Tetragonal AuAlTe2 from first principles

AuAlTe2 was built from AuGaTe2 (I4/mcm; itself made from InGaTe2 by substitution) by replacing Ga by Al.

PBE: plane-wave DFT (VASP), gave the structure
PET-MAD-S 1.6: machine-learned potential, relaxed for itself

Computing times, on virtual CPUs of a shared server
Method | k-points | One run
PBE (VASP) | 8×8×8 | 2.4 min on 1 CPU
PET-MAD-S 1.6 | n/a | under 1 s on 1 CPU
One run is the wall time to compute the 8-atom cell from scratch, at fixed geometry with those k-points, plus any analysis of its bands, orbitals and charges, which differs between methods.

A machine-learned potential finds that this structure, once disturbed, distorts and gains at least 265 meV per atom. The density of states is a broadened average over interpolated bands, and can be 20% or more from the value at the Fermi level itself.

The crystal is tetragonal, I4/mcm (No. 140), with a = 8.107 Å, c = 6.455 Å. Its sites are Al 4b (0, 1/2, 1/4); Te 8h (0.316, 0.184, 0); Au 4a (0, 0, 1/4).

Formation energy (eV/atom): PBE gives 0.040, PET-MAD-S 1.6 gives −0.043
Volume per atom (Å³): PBE gives 26.51, PET-MAD-S 1.6 gives 25.83
Density of states within 0.4 eV of E_F (states/eV per atom): PBE gives 0.46

It has no band gap in PBE, and the states at the Fermi level are mainly Te p and Au d.

At 0 K, PET-MAD-S 1.6 finds it unstable, with imaginary vibration at the zone centre (down to 58i cm⁻¹). In PBE it is unstable against its elements.